Crystal record: W3Mo2C2P3 (P3m1)

W3Mo2C2P3 was built from W3Mo2C2N3 (P3m1; itself made from WN by substitution) by replacing N by P.

r2SCAN: meta-GGA DFT (VASP), gave the structure
PBEsol: plane-wave DFT (VASP), relaxed for itself
PET-OMAD-S: machine-learned potential, relaxed for itself
MS2: meta-GGA DFT (VASP), relaxed for itself

Computing times, on virtual CPUs of a shared Intel Xeon server
Method | k-points | One run
r2SCAN (VASP) | 11×11×2 | not given
r2SCAN (GPAW) | 11×11×2 | 5 min on 8 CPUs
PBEsol (VASP) | 11×11×2 | not given
MS2 (VASP) | 11×11×2 | not given
PET-OMAD-S | n/a | under 1 s on 1 CPU
One run is the wall time to compute the 10-atom cell from scratch, at fixed geometry with those k-points, plus any analysis of its bands, orbitals and charges, which differs between methods.

The formation energy's elemental references include diamond-cubic C and orthorhombic P. The density of states is a broadened average over interpolated bands, and can be 20% or more from the value at the Fermi level itself.

data_W3Mo2C2P3
_symmetry_space_group_name_H-M 'P3m1'
_symmetry_Int_Tables_number 156
_cell_length_a 3.087
_cell_length_b 3.087
_cell_length_c 15.466
_cell_angle_alpha 90
_cell_angle_beta 90
_cell_angle_gamma 120
loop_
_atom_site_label
_atom_site_fract_x
_atom_site_fract_y
_atom_site_fract_z
C1 0 0 0.0038
C2 0 0 0.3961
P1 0 0 0.8084
P2 0 0 0.5923
P3 0 0 0.1995
Mo1 0.3333 0.6667 0.9131
Mo2 0.3333 0.6667 0.0926
W1 0.3333 0.6667 0.7005
W2 0.3333 0.6667 0.4868
W3 0.3333 0.6667 0.3068

Formation energy (eV/atom): r2SCAN gives −0.272, PBEsol gives −0.329, MS2 gives −0.174
Volume per atom (Å³): r2SCAN gives 12.76, PBEsol gives 12.55, PET-OMAD-S gives 12.49, MS2 gives 12.61
Bulk modulus (GPa): PET-OMAD-S gives 277
Density of states at E_F (states/eV per atom): r2SCAN gives 0.39, PBEsol gives 0.40, MS2 gives 0.39

It has no band gap in r2SCAN, and the states at the Fermi level are mainly W d and Mo d.

At 0 K, PET-OMAD-S finds no imaginary vibration in a supercell of 40 atoms.